Computed properties of Mg2GeO4 (I-42d)

The starting structure is that of Zn2SiO4 (I-42d), with Si replaced by Ge and Zn replaced by Mg.

The geometry is from PBEsol (VASP, 520 eV cutoff) under symmetry constraints. Single-point runs followed with the hybrid PBE0+D3(BJ)-ATM (our DFT code). Values from the machine-learned potential MACE-MPA-0+D3(BJ) and r2SCAN (our DFT code) follow a separate relaxation.

Computing times, on virtual CPUs of a shared Intel Xeon (Granite Rapids) server
Method | k-points | One run
PBEsol (VASP) | 5×5×5 | not given
r2SCAN (our DFT code) | 5×5×5 | 1.7 min on 2 CPUs
PBE0+D3(BJ)-ATM (our DFT code) | 3×3×3 | 4 min on 1 CPU
MACE-MPA-0+D3(BJ) | n/a | under 1 s on 1 CPU
One run is the wall time to compute the 14-atom cell from scratch, at fixed geometry with those k-points, plus any analysis of its bands, orbitals and charges, which differs between methods.

data_Mg2GeO4
_symmetry_space_group_name_H-M 'I-42d'
_symmetry_Int_Tables_number 122
_cell_length_a 7.106
_cell_length_b 7.106
_cell_length_c 6.697
_cell_angle_alpha 90
_cell_angle_beta 90
_cell_angle_gamma 90
loop_
_atom_site_label
_atom_site_fract_x
_atom_site_fract_y
_atom_site_fract_z
O1 0.2898 0.0044 0.1093
Mg1 0.1586 0.25 0.125
Ge1 0 0 0.5

Mg has 4 O at 1.97 to 1.98 Å; Ge has 4 O at 1.77 Å.

Property | PBEsol | PBE0+D3(BJ)-ATM | MACE-MPA-0+D3(BJ) | r2SCAN
Band gap (eV) | 3.26 | 5.87 | n/a | 4.03
Formation energy (eV/atom) | −2.380 | n/a | −2.510 | −2.497
Volume per atom (Å³) | 12.08 | n/a | 12.26 | 12.09
Mean static permittivity | 9.7 | n/a | n/a | n/a
Bulk modulus (GPa) | 73 | n/a | 82 | n/a
Harmonic-mean electron mass (m_e) | 0.351 | n/a | n/a | 0.371

In PBEsol the gap is nearly direct; the valence edge is mainly O p. Local-orbital LDA in the program SIESTA disagrees on the volume per atom, giving 10.83 Å³. The force field rigid-ion Morse disagrees on the bulk modulus, giving 104 GPa.

At 0 K, PBEsol finds no imaginary vibration at the zone centre.